Relaxed structures: Zr2AlAsTe2

Superlattices of Zr2AlAsTe2 and Hf2AlAsTe2 were built with (001) interfaces. Each has n planes of Zr and then n of Hf, and n was varied. Indices refer to the conventional cell of the ordered crystal (P-4m2). Each stands free: its atoms and lattice relaxed, so the two kinds of layer share one in-plane lattice. The two pure crystals are given unstrained, in the same structure.

Zr2AlAsTe2 (P-4m2), relaxed in PBE (VASP):
{"group": "P-4m2", "cell": {"a": 3.79, "c": 9.576}, "sites": [["Al", "1c", 0.5, 0.5, 0.5], ["As", "1d", 0, 0, 0.5], ["Te", "2g", 0, 0.5, 0.8592], ["Zr", "2g", 0, 0.5, 0.2704]]}
